Relaxed structures: TiNb

In TiNb, every Ti atom was replaced by Cr, Mn or Zr. Each began in the structure of TiNb, and the atoms and the lattice relaxed within its symmetry.

TiNb (Pm-3m), relaxed in mBEEF (VASP):
{"group": "Pm-3m", "cell": {"a": 3.238}, "sites": [["Nb", "1b", 0.5, 0.5, 0.5], ["Ti", "1a", 0, 0, 0]]}

TiNb (Pm-3m), relaxed in MS2 (GPAW):
{"group": "Pm-3m", "cell": {"a": 3.25}, "sites": [["Nb", "1b", 0.5, 0.5, 0.5], ["Ti", "1a", 0, 0, 0]]}

CrNb (Pm-3m), relaxed in LDA (VASP):
{"group": "Pm-3m", "cell": {"a": 3.047}, "sites": [["Cr", "1a", 0, 0, 0], ["Nb", "1b", 0.5, 0.5, 0.5]]}

CrNb (Pm-3m), relaxed in mBEEF (VASP):
{"group": "Pm-3m", "cell": {"a": 3.062}, "sites": [["Cr", "1a", 0, 0, 0], ["Nb", "1b", 0.5, 0.5, 0.5]]}

CrNb (Pm-3m), relaxed in MS2 (GPAW):
{"group": "Pm-3m", "cell": {"a": 3.079}, "sites": [["Cr", "1a", 0, 0, 0], ["Nb", "1b", 0.5, 0.5, 0.5]]}

MnNb (Pm-3m), relaxed in LDA (VASP):
{"group": "Pm-3m", "cell": {"a": 3.015}, "sites": [["Mn", "1a", 0, 0, 0], ["Nb", "1b", 0.5, 0.5, 0.5]]}

MnNb (Pm-3m), relaxed in mBEEF (VASP):
{"group": "Pm-3m", "cell": {"a": 3.022}, "sites": [["Mn", "1a", 0, 0, 0], ["Nb", "1b", 0.5, 0.5, 0.5]]}

MnNb (Pm-3m), relaxed in MS2 (GPAW):
{"group": "Pm-3m", "cell": {"a": 3.05}, "sites": [["Mn", "1a", 0, 0, 0], ["Nb", "1b", 0.5, 0.5, 0.5]]}

ZrNb (Pm-3m), unstable to distortion according to a learned potential, relaxed in r2SCAN (VASP):
{"group": "Pm-3m", "cell": {"a": 3.432}, "sites": [["Nb", "1b", 0.5, 0.5, 0.5], ["Zr", "1a", 0, 0, 0]]}

ZrNb (Pm-3m), unstable to distortion according to a learned potential, relaxed in PBEsol (Quantum ESPRESSO):
{"group": "Pm-3m", "cell": {"a": 3.388}, "sites": [["Nb", "1b", 0.5, 0.5, 0.5], ["Zr", "1a", 0, 0, 0]]}

ZrNb (Pm-3m), unstable to distortion according to a learned potential, relaxed in LDA (VASP):
{"group": "Pm-3m", "cell": {"a": 3.368}, "sites": [["Nb", "1b", 0.5, 0.5, 0.5], ["Zr", "1a", 0, 0, 0]]}

ZrNb (Pm-3m), unstable to distortion according to a learned potential, relaxed in mBEEF (VASP):
{"group": "Pm-3m", "cell": {"a": 3.406}, "sites": [["Nb", "1b", 0.5, 0.5, 0.5], ["Zr", "1a", 0, 0, 0]]}

ZrNb (Pm-3m), unstable to distortion according to a learned potential, relaxed in MS2 (GPAW):
{"group": "Pm-3m", "cell": {"a": 3.415}, "sites": [["Nb", "1b", 0.5, 0.5, 0.5], ["Zr", "1a", 0, 0, 0]]}

CrNb (Pm-3m), held on the lattice of TiNb, spin-polarized, relaxed in r2SCAN (VASP):
{"group": "Pm-3m", "cell": {"a": 3.261}, "sites": [["Cr", "1a", 0, 0, 0], ["Nb", "1b", 0.5, 0.5, 0.5]]}

CrNb (Pm-3m), held on the lattice of TiNb, spin-polarized, relaxed in PBEsol (Quantum ESPRESSO):
{"group": "Pm-3m", "cell": {"a": 3.223}, "sites": [["Cr", "1a", 0, 0, 0], ["Nb", "1b", 0.5, 0.5, 0.5]]}

CrNb (Pm-3m), held on the lattice of TiNb, spin-polarized, relaxed in LDA (VASP):
{"group": "Pm-3m", "cell": {"a": 3.2}, "sites": [["Cr", "1a", 0, 0, 0], ["Nb", "1b", 0.5, 0.5, 0.5]]}

CrNb (Pm-3m), held on the lattice of TiNb, spin-polarized, relaxed in mBEEF (VASP):
{"group": "Pm-3m", "cell": {"a": 3.238}, "sites": [["Cr", "1a", 0, 0, 0], ["Nb", "1b", 0.5, 0.5, 0.5]]}

CrNb (Pm-3m), held on the lattice of TiNb, spin-polarized, relaxed in MS2 (GPAW):
{"group": "Pm-3m", "cell": {"a": 3.25}, "sites": [["Cr", "1a", 0, 0, 0], ["Nb", "1b", 0.5, 0.5, 0.5]]}
